Relaxed structures: Ca5Au4In

In Ca5Au4In, one Au atom in 16 (site 2 of 2) was replaced by Zn, Pd or Pt. All runs used one cell of 40 atoms, in which the atoms and the lattice relaxed.

Ca5Au4In (P4/mmm), relaxed in r2SCAN:
{"group": "P4/mmm", "cell": {"a": 3.613, "c": 18.695}, "sites": [["Au", "2h", 0.5, 0.5, 0.0963], ["Au", "2h", 0.5, 0.5, 0.2904], ["Ca", "1a", 0, 0, 0], ["Ca", "2g", 0, 0, 0.1931], ["Ca", "2g", 0, 0, 0.3854], ["In", "1d", 0.5, 0.5, 0.5]]}

Ca5Au4In (P4/mmm), relaxed in PBEsol:
{"group": "P4/mmm", "cell": {"a": 3.577, "c": 18.487}, "sites": [["Au", "2h", 0.5, 0.5, 0.0965], ["Au", "2h", 0.5, 0.5, 0.2908], ["Ca", "1a", 0, 0, 0], ["Ca", "2g", 0, 0, 0.1933], ["Ca", "2g", 0, 0, 0.3855], ["In", "1d", 0.5, 0.5, 0.5]]}

Zn substituting for Au (site 2 of 2) in Ca5Au4In (P4/mmm), 1 in 16, relaxed in r2SCAN:
{"group": "I4mm", "cell": {"a": 7.234, "c": 37.362}, "sites": [["Au", "2a", 0, 0, 0.1045], ["Au", "2a", 0, 0, 0.2021], ["Au", "2a", 0, 0, 0.2988], ["Au", "2a", 0, 0, 0.6051], ["Au", "2a", 0, 0, 0.7016], ["Au", "2a", 0, 0, 0.7977], ["Au", "2a", 0, 0, 0.8951], ["Au", "4b", 0, 0.5, 0.1048], ["Au", "4b", 0, 0.5, 0.2018], ["Au", "4b", 0, 0.5, 0.2978], ["Au", "4b", 0, 0.5, 0.3955], ["Ca", "8c", 0.2477, 0.2477, 0.9431], ["Ca", "8c", 0.2485, 0.2485, 0.8463], ["Ca", "8c", 0.2494, 0.2494, 0.5573], ["Ca", "8c", 0.2495, 0.2495, 0.1533], ["Ca", "8c", 0.2498, 0.2498, 0.2499], ["In", "2a", 0, 0, 0.0005], ["In", "2a", 0, 0, 0.4989], ["In", "4b", 0, 0.5, 0.0002], ["Zn", "2a", 0, 0, 0.3963]]}

Zn substituting for Au (site 2 of 2) in Ca5Au4In (P4/mmm), 1 in 16, relaxed in PBEsol:
{"group": "I4mm", "cell": {"a": 7.161, "c": 36.946}, "sites": [["Au", "2a", 0, 0, 0.1042], ["Au", "2a", 0, 0, 0.2019], ["Au", "2a", 0, 0, 0.2989], ["Au", "2a", 0, 0, 0.6049], ["Au", "2a", 0, 0, 0.7016], ["Au", "2a", 0, 0, 0.7977], ["Au", "2a", 0, 0, 0.8955], ["Au", "4b", 0, 0.5, 0.1045], ["Au", "4b", 0, 0.5, 0.2016], ["Au", "4b", 0, 0.5, 0.2979], ["Au", "4b", 0, 0.5, 0.3957], ["Ca", "8c", 0.2477, 0.2477, 0.9432], ["Ca", "8c", 0.2483, 0.2483, 0.8464], ["Ca", "8c", 0.2493, 0.2493, 0.5573], ["Ca", "8c", 0.2496, 0.2496, 0.1532], ["Ca", "8c", 0.2498, 0.2498, 0.2498], ["In", "2a", 0, 0, 0.0006], ["In", "2a", 0, 0, 0.4989], ["In", "4b", 0, 0.5, 0.0002], ["Zn", "2a", 0, 0, 0.3964]]}

Pd substituting for Au (site 2 of 2) in Ca5Au4In (P4/mmm), 1 in 16, relaxed in r2SCAN:
{"group": "I4mm", "cell": {"a": 7.211, "c": 37.394}, "sites": [["Au", "2a", 0, 0, 0.1048], ["Au", "2a", 0, 0, 0.2018], ["Au", "2a", 0, 0, 0.2994], ["Au", "2a", 0, 0, 0.6047], ["Au", "2a", 0, 0, 0.7019], ["Au", "2a", 0, 0, 0.7987], ["Au", "2a", 0, 0, 0.8953], ["Au", "4b", 0, 0.5, 0.1049], ["Au", "4b", 0, 0.5, 0.2019], ["Au", "4b", 0, 0.5, 0.2983], ["Au", "4b", 0, 0.5, 0.395], ["Ca", "8c", 0.248, 0.248, 0.4423], ["Ca", "8c", 0.2488, 0.2488, 0.3469], ["Ca", "8c", 0.2497, 0.2497, 0.2503], ["Ca", "8c", 0.2498, 0.2498, 0.6535], ["Ca", "8c", 0.25, 0.25, 0.0571], ["In", "2a", 0, 0, 0.5001], ["In", "2a", 0, 0, 0.9995], ["In", "4b", 0, 0.5, 0.4998], ["Pd", "2a", 0, 0, 0.3941]]}

Pd substituting for Au (site 2 of 2) in Ca5Au4In (P4/mmm), 1 in 16, relaxed in PBEsol:
{"group": "I4mm", "cell": {"a": 7.139, "c": 36.971}, "sites": [["Au", "2a", 0, 0, 0.1046], ["Au", "2a", 0, 0, 0.2017], ["Au", "2a", 0, 0, 0.2994], ["Au", "2a", 0, 0, 0.6044], ["Au", "2a", 0, 0, 0.7019], ["Au", "2a", 0, 0, 0.7988], ["Au", "2a", 0, 0, 0.8955], ["Au", "4b", 0, 0.5, 0.1046], ["Au", "4b", 0, 0.5, 0.2018], ["Au", "4b", 0, 0.5, 0.2985], ["Au", "4b", 0, 0.5, 0.3952], ["Ca", "8c", 0.2478, 0.2478, 0.4423], ["Ca", "8c", 0.2488, 0.2488, 0.347], ["Ca", "8c", 0.2498, 0.2498, 0.2503], ["Ca", "8c", 0.2498, 0.2498, 0.6533], ["Ca", "8c", 0.2498, 0.2498, 0.0571], ["In", "2a", 0, 0, 0.5001], ["In", "2a", 0, 0, 0.9994], ["In", "4b", 0, 0.5, 0.4997], ["Pd", "2a", 0, 0, 0.3944]]}

Pt substituting for Au (site 2 of 2) in Ca5Au4In (P4/mmm), 1 in 16, relaxed in r2SCAN:
{"group": "I4mm", "cell": {"a": 7.207, "c": 37.358}, "sites": [["Au", "2a", 0, 0, 0.1047], ["Au", "2a", 0, 0, 0.2021], ["Au", "2a", 0, 0, 0.298], ["Au", "2a", 0, 0, 0.6046], ["Au", "2a", 0, 0, 0.7017], ["Au", "2a", 0, 0, 0.7996], ["Au", "2a", 0, 0, 0.8951], ["Au", "4b", 0, 0.5, 0.1048], ["Au", "4b", 0, 0.5, 0.202], ["Au", "4b", 0, 0.5, 0.2987], ["Au", "4b", 0, 0.5, 0.395], ["Ca", "8c", 0.2459, 0.2459, 0.4418], ["Ca", "8c", 0.2459, 0.2459, 0.3474], ["Ca", "8c", 0.2495, 0.2495, 0.7504], ["Ca", "8c", 0.2497, 0.2497, 0.057], ["Ca", "8c", 0.25, 0.25, 0.1535], ["In", "2a", 0, 0, 0.5004], ["In", "2a", 0, 0, 0.999], ["In", "4b", 0, 0.5, 0.4995], ["Pt", "2a", 0, 0, 0.3945]]}

Pt substituting for Au (site 2 of 2) in Ca5Au4In (P4/mmm), 1 in 16, relaxed in PBEsol:
{"group": "I4mm", "cell": {"a": 7.135, "c": 36.942}, "sites": [["Au", "2a", 0, 0, 0.1045], ["Au", "2a", 0, 0, 0.2021], ["Au", "2a", 0, 0, 0.2982], ["Au", "2a", 0, 0, 0.6043], ["Au", "2a", 0, 0, 0.7016], ["Au", "2a", 0, 0, 0.7997], ["Au", "2a", 0, 0, 0.8953], ["Au", "4b", 0, 0.5, 0.1045], ["Au", "4b", 0, 0.5, 0.2019], ["Au", "4b", 0, 0.5, 0.2988], ["Au", "4b", 0, 0.5, 0.3952], ["Ca", "8c", 0.2459, 0.2459, 0.4418], ["Ca", "8c", 0.2461, 0.2461, 0.3475], ["Ca", "8c", 0.2494, 0.2494, 0.7504], ["Ca", "8c", 0.2496, 0.2496, 0.0569], ["Ca", "8c", 0.2499, 0.2499, 0.1533], ["In", "2a", 0, 0, 0.5004], ["In", "2a", 0, 0, 0.9989], ["In", "4b", 0, 0.5, 0.4995], ["Pt", "2a", 0, 0, 0.3948]]}
